Relaxed structures: TiNb2Al2

One point defect at a time was put into TiNb2Al2: Ti vacancy; H interstitial. The perfect cell has 30 atoms. Its lattice was held, and the atoms relaxed.

TiNb2Al2 (P4/mbm), relaxed in PBEsol:
{"group": "P4/mbm", "cell": {"a": 6.964, "c": 3.445}, "sites": [["Al", "4g", 0.1266, 0.3734, 0], ["Nb", "4h", 0.1734, 0.6734, 0.5], ["Ti", "2a", 0, 0, 0]]}

TiNb2Al2 (P4/mbm), relaxed in r2SCAN+SOC:
{"group": "P4/mbm", "cell": {"a": 7.01, "c": 3.46}, "sites": [["Al", "4g", 0.1262, 0.3738, 0], ["Nb", "4h", 0.1735, 0.6735, 0.5], ["Ti", "2a", 0, 0, 0]]}

A neutral Ti vacancy in TiNb2Al2 (P4/mbm), 30-atom cell, relaxed in r2SCAN:
{"group": "P4/m", "cell": {"a": 7.013, "c": 10.374}, "sites": [["Al", "4j", 0.1159, 0.3604, 0], ["Al", "8l", 0.1242, 0.371, 0.3335], ["Nb", "4k", 0.1724, 0.6736, 0.5], ["Nb", "8l", 0.1843, 0.6608, 0.1678], ["Ti", "1c", 0.5, 0.5, 0], ["Ti", "2g", 0, 0, 0.3381], ["Ti", "2h", 0.5, 0.5, 0.3302]]}

A neutral Ti vacancy in TiNb2Al2 (P4/mbm), 30-atom cell, relaxed in PBEsol:
{"group": "P4/m", "cell": {"a": 6.964, "c": 10.336}, "sites": [["Al", "4j", 0.1129, 0.3546, 0], ["Al", "8l", 0.1241, 0.3699, 0.334], ["Nb", "4k", 0.1723, 0.6737, 0.5], ["Nb", "8l", 0.1867, 0.6575, 0.1683], ["Ti", "1c", 0.5, 0.5, 0], ["Ti", "2g", 0, 0, 0.3367], ["Ti", "2h", 0.5, 0.5, 0.3297]]}

A neutral Ti vacancy in TiNb2Al2 (P4/mbm), 30-atom cell, relaxed in r2SCAN+SOC:
{"group": "P4/m", "cell": {"a": 7.01, "c": 10.381}, "sites": [["Al", "4j", 0.1161, 0.3606, 0], ["Al", "8l", 0.1243, 0.371, 0.3334], ["Nb", "4k", 0.1724, 0.6736, 0.5], ["Nb", "8l", 0.1841, 0.6611, 0.1677], ["Ti", "1c", 0.5, 0.5, 0], ["Ti", "2g", 0, 0, 0.3391], ["Ti", "2h", 0.5, 0.5, 0.3301]]}

A neutral H interstitial in TiNb2Al2 (P4/mbm), 30-atom cell, relaxed in r2SCAN:
31
Lattice="7.0128 0 0 0 7.0128 0 0 0 10.3743" pbc="T T T"
Ti 0.01 0.011 0.009
Al 4.403 0.874 0.021
Al 0.891 2.627 0.004
Nb 2.271 1.192 1.729
Nb 5.797 2.337 1.729
H 4.342 3.76 1.729
Nb 1.183 4.742 1.729
Nb 4.735 5.75 1.729
Ti 0.01 0.011 3.449
Al 4.403 0.874 3.438
Al 0.891 2.627 3.454
Ti 3.508 3.502 3.513
Al 6.157 4.415 3.525
Al 2.625 6.12 3.462
Nb 2.3 1.222 5.173
Nb 5.797 2.279 5.182
Nb 1.242 4.716 5.203
Nb 4.716 5.807 5.204
Al 4.388 0.9 6.916
Al 0.887 2.608 6.916
Ti 3.502 3.514 6.916
Al 6.132 4.382 6.916
Al 2.62 6.146 6.916
Ti 7.007 7.011 6.916
Nb 1.242 4.716 8.629
Nb 4.716 5.807 8.628
Nb 2.3 1.222 8.66
Nb 5.797 2.279 8.651
Ti 3.508 3.502 10.319
Al 6.157 4.415 10.307
Al 2.625 6.12 10.371

A neutral H interstitial in TiNb2Al2 (P4/mbm), 30-atom cell, relaxed in PBEsol:
31
Lattice="6.9642 0 0 0 6.9642 0 0 0 10.3359" pbc="T T T"
Ti 0.014 0.011 0.012
Al 4.377 0.871 0.021
Al 0.887 2.607 0.005
Nb 2.255 1.182 1.723
Nb 5.759 2.322 1.723
H 4.301 3.731 1.723
Nb 1.174 4.71 1.723
Nb 4.703 5.712 1.723
Ti 0.014 0.011 3.434
Al 4.377 0.871 3.424
Al 0.887 2.607 3.441
Al 2.606 6.073 3.449
Ti 3.483 3.476 3.503
Al 6.109 4.387 3.51
Nb 2.285 1.214 5.152
Nb 5.758 2.263 5.163
Nb 1.234 4.682 5.185
Nb 4.683 5.768 5.188
Al 4.358 0.9 6.891
Al 0.884 2.585 6.891
Ti 3.476 3.493 6.891
Al 6.087 4.352 6.891
Al 2.597 6.104 6.891
Ti 6.956 6.962 6.891
Nb 2.285 1.214 8.629
Nb 5.758 2.263 8.618
Nb 1.234 4.682 8.596
Nb 4.683 5.768 8.593
Ti 3.483 3.476 10.278
Al 6.109 4.387 10.271
Al 2.606 6.073 10.332

A neutral H interstitial in TiNb2Al2 (P4/mbm), 30-atom cell, relaxed in r2SCAN+SOC:
31
Lattice="7.0096 0 0 0 7.0096 0 0 0 10.381" pbc="T T T"
Ti 0.011 0.012 0.01
Al 4.401 0.874 0.021
Al 0.891 2.626 0.004
Nb 2.271 1.191 1.73
Nb 5.796 2.337 1.73
H 4.337 3.757 1.73
Nb 1.183 4.739 1.73
Nb 4.732 5.747 1.73
Ti 0.011 0.012 3.45
Al 4.401 0.874 3.439
Al 0.891 2.626 3.456
Ti 3.507 3.5 3.514
Al 6.155 4.414 3.528
Al 2.623 6.117 3.464
Nb 2.299 1.221 5.176
Nb 5.795 2.278 5.185
Nb 1.242 4.713 5.207
Nb 4.713 5.805 5.209
Al 4.386 0.9 6.921
Al 0.886 2.605 6.921
Ti 3.499 3.513 6.921
Al 6.128 4.379 6.921
Al 2.618 6.144 6.921
Ti 7.003 7.007 6.921
Nb 1.242 4.713 8.634
Nb 4.713 5.805 8.633
Nb 2.299 1.221 8.665
Nb 5.795 2.278 8.657
Ti 3.507 3.5 10.327
Al 6.155 4.414 10.313
Al 2.623 6.117 10.377
